Crystal record: La2FeTiS6 (Fm-3m)

This crystal was built from La2NiTiS6 (Fm-3m; itself made from La2CoTiO6 by substitution) by replacing Ni by Fe.

VASP relaxed the cell in PBEsol, with PBE PAW potentials (S, Ti_sv, Fe, La), a 500 eV cutoff, Gaussian smearing of 0.1 eV. A copy was also relaxed with the machine-learned potential MACE-MPA-0, r2SCAN (our DFT code) and PBE (our DFT code).

Computing times, on virtual CPUs of a shared Intel Xeon (Granite Rapids) server
Method | k-points | One run
PBEsol (VASP) | 6×6×6 | not given
PBE (our DFT code) | 6×6×6 | 14 s on 1 CPU
r2SCAN (our DFT code) | 6×6×6 | 34 s on 1 CPU
MACE-MPA-0 | n/a | under 1 s on 1 CPU
One run is the wall time to compute the 10-atom cell from scratch, at fixed geometry with those k-points, plus any analysis of its bands, orbitals and charges, which differs between methods.

A machine-learned potential finds that this structure, once disturbed, distorts and gains at least 170 meV per atom. The density of states is a broadened average over interpolated bands, and can be 20% or more from the value at the Fermi level itself. The orbitals' densities at the program's own Fermi level add up to more than the PBEsol density of states. Two such values in three are over 10% too low, and some by half. The properties listed below are for a state with no moment on Fe. The formation energy's elemental references include the S8 molecule.

data_La2FeTiS6
_symmetry_space_group_name_H-M 'Fm-3m'
_symmetry_Int_Tables_number 225
_cell_length_a 9.084
_cell_length_b 9.084
_cell_length_c 9.084
_cell_angle_alpha 90
_cell_angle_beta 90
_cell_angle_gamma 90
loop_
_atom_site_label
_atom_site_fract_x
_atom_site_fract_y
_atom_site_fract_z
S1 0 0 0.2574
Ti1 0 0 0
Fe1 0 0 0.5
La1 0.25 0.25 0.25

Method | Band gap (eV) | Formation energy (eV/atom) | Volume per atom (Å³) | Density of states at E_F (states/eV per atom)
PBEsol | 0.00 | −1.429 | 18.74 | 0.25
MACE-MPA-0 | n/a | −1.307 | 20.45 | n/a
r2SCAN | 0.24 | −1.577 | 19.62 | n/a
PBE | 0.00 | −1.350 | 19.58 | 0.24

It has no band gap in PBEsol, and the states at the Fermi level are mainly Fe d. PBEsol in the program GPAW has no result, as it didn't converge within the allowed steps.

At 0 K, MACE-MPA-0 finds it unstable, with imaginary vibration at the zone centre (down to 164i cm⁻¹).